Relaxed structures: Y3Sc3AsS5

In Y3Sc3AsS5, every S atom was replaced by Se or Te. Each began in the structure of Y3Sc3AsS5, and the atoms and the lattice relaxed within its symmetry.

Y3Sc3AsS5 (Cm), relaxed in r2SCAN+rVV10:
{"group": "Cm", "cell": {"a": 6.618, "b": 11.489, "c": 6.623, "beta": 109.32}, "sites": [["As", "2a", 0.0206, 0, 0.0077], ["S", "2a", 0.4815, 0, 0.4943], ["S", "4b", 0.0061, 0.1666, 0.4948], ["S", "4b", 0.4934, 0.1674, 0.0044], ["Sc", "2a", 0.2496, 0, 0.7446], ["Sc", "4b", 0.2529, 0.1693, 0.2536], ["Y", "2a", 0.2474, 0.5, 0.2519], ["Y", "4b", 0.2481, 0.3349, 0.7479]]}

Y3Sc3AsSe5 (Cm), relaxed in PBEsol:
{"group": "Cm", "cell": {"a": 6.801, "b": 11.808, "c": 6.808, "beta": 109.29}, "sites": [["As", "2a", 0.0182, 0, 0.0083], ["Sc", "2a", 0.2457, 0, 0.7601], ["Sc", "4b", 0.2427, 0.1652, 0.2407], ["Se", "2a", 0.4782, 0, 0.4924], ["Se", "4b", 0.0088, 0.1692, 0.4961], ["Se", "4b", 0.4937, 0.1668, 0.0041], ["Y", "2a", 0.2559, 0.5, 0.2476], ["Y", "4b", 0.2558, 0.3399, 0.7548]]}

Y3Sc3AsSe5 (Cm), relaxed in HSE06:
{"group": "Cm", "cell": {"a": 6.862, "b": 11.937, "c": 6.865, "beta": 109.26}, "sites": [["As", "2a", 0.0153, 0, 0.0056], ["Sc", "2a", 0.2443, 0, 0.7663], ["Sc", "4b", 0.2389, 0.1605, 0.2369], ["Se", "2a", 0.479, 0, 0.4939], ["Se", "4b", 0.0093, 0.1699, 0.4957], ["Se", "4b", 0.4947, 0.1672, 0.0055], ["Y", "2a", 0.2593, 0.5, 0.2453], ["Y", "4b", 0.2582, 0.3409, 0.7563]]}

Y3Sc3AsTe5 (Cm), relaxed in PBEsol:
{"group": "Cm", "cell": {"a": 7.225, "b": 12.55, "c": 7.201, "beta": 109.24}, "sites": [["As", "2a", 0.4876, 0.5, 0.9932], ["Sc", "2a", 0.277, 0.5, 0.2307], ["Sc", "4b", 0.2744, 0.3473, 0.7765], ["Te", "2a", 0.0213, 0.5, 0.5058], ["Te", "4b", 0.005, 0.3355, 0.9956], ["Te", "4b", 0.488, 0.3236, 0.503], ["Y", "2a", 0.2235, 0, 0.754], ["Y", "4b", 0.228, 0.1512, 0.2331]]}

Y3Sc3AsTe5 (Cm), relaxed in r2SCAN+rVV10:
{"group": "Cm", "cell": {"a": 7.297, "b": 12.688, "c": 7.28, "beta": 109.19}, "sites": [["As", "2a", 0.4904, 0.5, 0.9961], ["Sc", "2a", 0.2763, 0.5, 0.2269], ["Sc", "4b", 0.2759, 0.3504, 0.7774], ["Te", "2a", 0.0188, 0.5, 0.5054], ["Te", "4b", 0.0043, 0.3345, 0.9942], ["Te", "4b", 0.4875, 0.3254, 0.5023], ["Y", "2a", 0.223, 0, 0.7569], ["Y", "4b", 0.2281, 0.1512, 0.2334]]}

Y3Sc3AsTe5 (Cm), relaxed in HSE06:
{"group": "Cm", "cell": {"a": 7.299, "b": 12.706, "c": 7.272, "beta": 109.2}, "sites": [["As", "2a", 0.4913, 0.5, 0.9967], ["Sc", "2a", 0.2774, 0.5, 0.2252], ["Sc", "4b", 0.2777, 0.3518, 0.7791], ["Te", "2a", 0.0194, 0.5, 0.5055], ["Te", "4b", 0.0042, 0.3344, 0.9937], ["Te", "4b", 0.4864, 0.3252, 0.502], ["Y", "2a", 0.2211, 0, 0.7574], ["Y", "4b", 0.2271, 0.1505, 0.2328]]}

Y3Sc3AsSe5 (Cm), held on the lattice of Y3Sc3AsS5, relaxed in r2SCAN:
{"group": "Cm", "cell": {"a": 6.639, "b": 11.526, "c": 6.644, "beta": 109.31}, "sites": [["As", "2a", 0.0206, 0, 0.0103], ["Sc", "2a", 0.2451, 0, 0.7568], ["Sc", "4b", 0.2441, 0.1676, 0.2427], ["Se", "2a", 0.4765, 0, 0.491], ["Se", "4b", 0.0093, 0.1694, 0.4965], ["Se", "4b", 0.4926, 0.1666, 0.0032], ["Y", "2a", 0.2553, 0.5, 0.249], ["Y", "4b", 0.2552, 0.3404, 0.754]]}

Y3Sc3AsSe5 (Cm), held on the lattice of Y3Sc3AsS5, relaxed in PBEsol:
{"group": "Cm", "cell": {"a": 6.556, "b": 11.384, "c": 6.564, "beta": 109.33}, "sites": [["As", "2a", 0.0232, 0, 0.0129], ["Sc", "2a", 0.2458, 0, 0.7551], ["Sc", "4b", 0.2457, 0.1705, 0.2444], ["Se", "2a", 0.474, 0, 0.4886], ["Se", "4b", 0.0104, 0.1688, 0.4974], ["Se", "4b", 0.4913, 0.1664, 0.0021], ["Y", "2a", 0.2539, 0.5, 0.2498], ["Y", "4b", 0.2542, 0.3408, 0.7529]]}

Y3Sc3AsSe5 (Cm), held on the lattice of Y3Sc3AsS5, relaxed in HSE06:
{"group": "Cm", "cell": {"a": 6.614, "b": 11.478, "c": 6.612, "beta": 109.32}, "sites": [["As", "2a", 0.4784, 0.5, 0.9887], ["Sc", "2a", 0.2551, 0.5, 0.2429], ["Sc", "4b", 0.256, 0.3316, 0.7573], ["Se", "2a", 0.0248, 0.5, 0.5098], ["Se", "4b", 0.0078, 0.3335, 0.997], ["Se", "4b", 0.4901, 0.3305, 0.5033], ["Y", "2a", 0.2446, 0, 0.751], ["Y", "4b", 0.2446, 0.1592, 0.2462]]}
